Relaxed structures: CaZnP

A uniaxial stress strained CaZnP along [010]. Positive strain is tensile. Indices refer to the conventional cell of the ordered crystal (C2/m). The atoms and the rest of the lattice relaxed, so that the only stress is the imposed one.

CaZnP (C2/m), relaxed in LDA (VASP):
{"group": "C2/m", "cell": {"a": 9.619, "b": 4.004, "c": 6.273, "beta": 100.7}, "sites": [["Ca", "4i", 0.1203, 0, 0.2891], ["P", "4i", 0.1756, 0, 0.7507], ["Zn", "4i", 0.115, 0.5, 0.9327]]}

CaZnP (C2/m), relaxed in r2SCAN+rVV10 (our DFT code):
{"group": "C2/m", "cell": {"a": 9.777, "b": 4.057, "c": 6.421, "beta": 100.72}, "sites": [["Ca", "4i", 0.1204, 0, 0.2924], ["P", "4i", 0.1757, 0, 0.7513], ["Zn", "4i", 0.1154, 0.5, 0.9331]]}

CaZnP (C2/m), relaxed in HSE12s (our DFT code):
{"group": "C2/m", "cell": {"a": 9.829, "b": 4.076, "c": 6.571, "beta": 100.95}, "sites": [["Ca", "4i", 0.1203, 0, 0.2976], ["P", "4i", 0.1764, 0, 0.7482], ["Zn", "4i", 0.1185, 0.5, 0.9342]]}

CaZnP (C2/m), +1% uniaxial strain along [010], relaxed in HSE06 (our DFT code):
{"group": "C2/m", "cell": {"a": 9.82, "b": 4.114, "c": 6.504, "beta": 100.81}, "sites": [["Ca", "4i", 0.1206, 0, 0.2948], ["P", "4i", 0.176, 0, 0.7496], ["Zn", "4i", 0.1173, 0.5, 0.9336]]}

CaZnP (C2/m), +1% uniaxial strain along [010], relaxed in PBEsol (our DFT code):
{"group": "C2/m", "cell": {"a": 9.717, "b": 4.078, "c": 6.335, "beta": 100.62}, "sites": [["Ca", "4i", 0.1205, 0, 0.2898], ["P", "4i", 0.1756, 0, 0.752], ["Zn", "4i", 0.1155, 0.5, 0.9327]]}

CaZnP (C2/m), +1% uniaxial strain along [010], relaxed in r2SCAN (our DFT code):
{"group": "C2/m", "cell": {"a": 9.803, "b": 4.112, "c": 6.414, "beta": 100.59}, "sites": [["Ca", "4i", 0.121, 0, 0.2914], ["P", "4i", 0.1755, 0, 0.7525], ["Zn", "4i", 0.1151, 0.5, 0.9331]]}

CaZnP (C2/m), +1% uniaxial strain along [010], relaxed in LDA (VASP):
{"group": "C2/m", "cell": {"a": 9.621, "b": 4.044, "c": 6.23, "beta": 100.59}, "sites": [["Ca", "4i", 0.1207, 0, 0.2873], ["P", "4i", 0.1753, 0, 0.7518], ["Zn", "4i", 0.1145, 0.5, 0.9319]]}

CaZnP (C2/m), +1% uniaxial strain along [010], relaxed in r2SCAN+rVV10 (our DFT code):
{"group": "C2/m", "cell": {"a": 9.779, "b": 4.098, "c": 6.379, "beta": 100.62}, "sites": [["Ca", "4i", 0.1208, 0, 0.2908], ["P", "4i", 0.1755, 0, 0.7523], ["Zn", "4i", 0.1149, 0.5, 0.9326]]}

CaZnP (C2/m), +1% uniaxial strain along [010], relaxed in HSE12s (our DFT code):
{"group": "C2/m", "cell": {"a": 9.829, "b": 4.118, "c": 6.532, "beta": 100.86}, "sites": [["Ca", "4i", 0.1206, 0, 0.2961], ["P", "4i", 0.1762, 0, 0.7491], ["Zn", "4i", 0.1181, 0.5, 0.9339]]}

CaZnP (C2/m), +2% uniaxial strain along [010], relaxed in HSE06 (our DFT code):
{"group": "C2/m", "cell": {"a": 9.822, "b": 4.155, "c": 6.463, "beta": 100.73}, "sites": [["Ca", "4i", 0.121, 0, 0.2932], ["P", "4i", 0.1758, 0, 0.7505], ["Zn", "4i", 0.1169, 0.5, 0.9333]]}

CaZnP (C2/m), +2% uniaxial strain along [010], relaxed in PBEsol (our DFT code):
{"group": "C2/m", "cell": {"a": 9.72, "b": 4.118, "c": 6.289, "beta": 100.51}, "sites": [["Ca", "4i", 0.1209, 0, 0.288], ["P", "4i", 0.1753, 0, 0.7532], ["Zn", "4i", 0.115, 0.5, 0.932]]}

CaZnP (C2/m), +2% uniaxial strain along [010], relaxed in r2SCAN (our DFT code):
{"group": "C2/m", "cell": {"a": 9.805, "b": 4.153, "c": 6.371, "beta": 100.5}, "sites": [["Ca", "4i", 0.1213, 0, 0.2898], ["P", "4i", 0.1752, 0, 0.7536], ["Zn", "4i", 0.1147, 0.5, 0.9327]]}

CaZnP (C2/m), +2% uniaxial strain along [010], relaxed in LDA (VASP):
{"group": "C2/m", "cell": {"a": 9.624, "b": 4.084, "c": 6.184, "beta": 100.48}, "sites": [["Ca", "4i", 0.1211, 0, 0.2856], ["P", "4i", 0.175, 0, 0.7531], ["Zn", "4i", 0.114, 0.5, 0.9312]]}

CaZnP (C2/m), +2% uniaxial strain along [010], relaxed in r2SCAN+rVV10 (our DFT code):
{"group": "C2/m", "cell": {"a": 9.781, "b": 4.138, "c": 6.336, "beta": 100.53}, "sites": [["Ca", "4i", 0.1212, 0, 0.2892], ["P", "4i", 0.1752, 0, 0.7534], ["Zn", "4i", 0.1144, 0.5, 0.9321]]}

CaZnP (C2/m), +2% uniaxial strain along [010], relaxed in HSE12s (our DFT code):
{"group": "C2/m", "cell": {"a": 9.83, "b": 4.159, "c": 6.491, "beta": 100.78}, "sites": [["Ca", "4i", 0.1209, 0, 0.2947], ["P", "4i", 0.1759, 0, 0.75], ["Zn", "4i", 0.1176, 0.5, 0.9336]]}

CaZnP (C2/m), +3% uniaxial strain along [010], relaxed in HSE06 (our DFT code):
{"group": "C2/m", "cell": {"a": 9.826, "b": 4.195, "c": 6.419, "beta": 100.64}, "sites": [["Ca", "4i", 0.1213, 0, 0.2917], ["P", "4i", 0.1755, 0, 0.7516], ["Zn", "4i", 0.1164, 0.5, 0.9329]]}

CaZnP (C2/m), +3% uniaxial strain along [010], relaxed in PBEsol (our DFT code):
{"group": "C2/m", "cell": {"a": 9.724, "b": 4.159, "c": 6.243, "beta": 100.41}, "sites": [["Ca", "4i", 0.1212, 0, 0.2863], ["P", "4i", 0.175, 0, 0.7545], ["Zn", "4i", 0.1145, 0.5, 0.9314]]}

CaZnP (C2/m), +3% uniaxial strain along [010], relaxed in r2SCAN (our DFT code):
{"group": "C2/m", "cell": {"a": 9.807, "b": 4.194, "c": 6.328, "beta": 100.42}, "sites": [["Ca", "4i", 0.1216, 0, 0.2882], ["P", "4i", 0.175, 0, 0.7547], ["Zn", "4i", 0.1143, 0.5, 0.9324]]}

CaZnP (C2/m), +3% uniaxial strain along [010], relaxed in LDA (VASP):
{"group": "C2/m", "cell": {"a": 9.627, "b": 4.124, "c": 6.139, "beta": 100.38}, "sites": [["Ca", "4i", 0.1215, 0, 0.2839], ["P", "4i", 0.1748, 0, 0.7544], ["Zn", "4i", 0.1135, 0.5, 0.9305]]}

CaZnP (C2/m), +3% uniaxial strain along [010], relaxed in r2SCAN+rVV10 (our DFT code):
{"group": "C2/m", "cell": {"a": 9.784, "b": 4.179, "c": 6.292, "beta": 100.44}, "sites": [["Ca", "4i", 0.1215, 0, 0.2876], ["P", "4i", 0.175, 0, 0.7546], ["Zn", "4i", 0.114, 0.5, 0.9317]]}

CaZnP (C2/m), +3% uniaxial strain along [010], relaxed in HSE12s (our DFT code):
{"group": "C2/m", "cell": {"a": 9.834, "b": 4.199, "c": 6.448, "beta": 100.69}, "sites": [["Ca", "4i", 0.1212, 0, 0.2931], ["P", "4i", 0.1757, 0, 0.7511], ["Zn", "4i", 0.1172, 0.5, 0.9333]]}

CaZnP (C2/m), +3% uniaxial strain along [010], other dimensions held, relaxed in HSE06 (our DFT code):
{"group": "C2/m", "cell": {"a": 9.82, "b": 4.195, "c": 6.544, "beta": 100.89}, "sites": [["Ca", "4i", 0.1216, 0, 0.2944], ["P", "4i", 0.1757, 0, 0.7511], ["Zn", "4i", 0.1174, 0.5, 0.935]]}

CaZnP (C2/m), +3% uniaxial strain along [010], other dimensions held, relaxed in PBEsol (our DFT code):
{"group": "C2/m", "cell": {"a": 9.714, "b": 4.159, "c": 6.38, "beta": 100.74}, "sites": [["Ca", "4i", 0.1216, 0, 0.2892], ["P", "4i", 0.1751, 0, 0.7539], ["Zn", "4i", 0.1156, 0.5, 0.9339]]}

CaZnP (C2/m), +3% uniaxial strain along [010], other dimensions held, relaxed in r2SCAN (our DFT code):
{"group": "C2/m", "cell": {"a": 9.802, "b": 4.194, "c": 6.455, "beta": 100.68}, "sites": [["Ca", "4i", 0.1219, 0, 0.2909], ["P", "4i", 0.1752, 0, 0.7542], ["Zn", "4i", 0.1153, 0.5, 0.9347]]}

CaZnP (C2/m), +3% uniaxial strain along [010], other dimensions held, relaxed in LDA (VASP):
{"group": "C2/m", "cell": {"a": 9.62, "b": 4.124, "c": 6.274, "beta": 100.7}, "sites": [["Ca", "4i", 0.1219, 0, 0.2867], ["P", "4i", 0.1748, 0, 0.7538], ["Zn", "4i", 0.1146, 0.5, 0.9331]]}

CaZnP (C2/m), +3% uniaxial strain along [010], other dimensions held, relaxed in r2SCAN+rVV10 (our DFT code):
{"group": "C2/m", "cell": {"a": 9.778, "b": 4.179, "c": 6.42, "beta": 100.72}, "sites": [["Ca", "4i", 0.1218, 0, 0.2904], ["P", "4i", 0.1751, 0, 0.754], ["Zn", "4i", 0.115, 0.5, 0.934]]}

CaZnP (C2/m), +3% uniaxial strain along [010], other dimensions held, relaxed in HSE12s (our DFT code):
{"group": "C2/m", "cell": {"a": 9.83, "b": 4.199, "c": 6.57, "beta": 100.94}, "sites": [["Ca", "4i", 0.1216, 0, 0.2959], ["P", "4i", 0.1759, 0, 0.7506], ["Zn", "4i", 0.1181, 0.5, 0.9352]]}
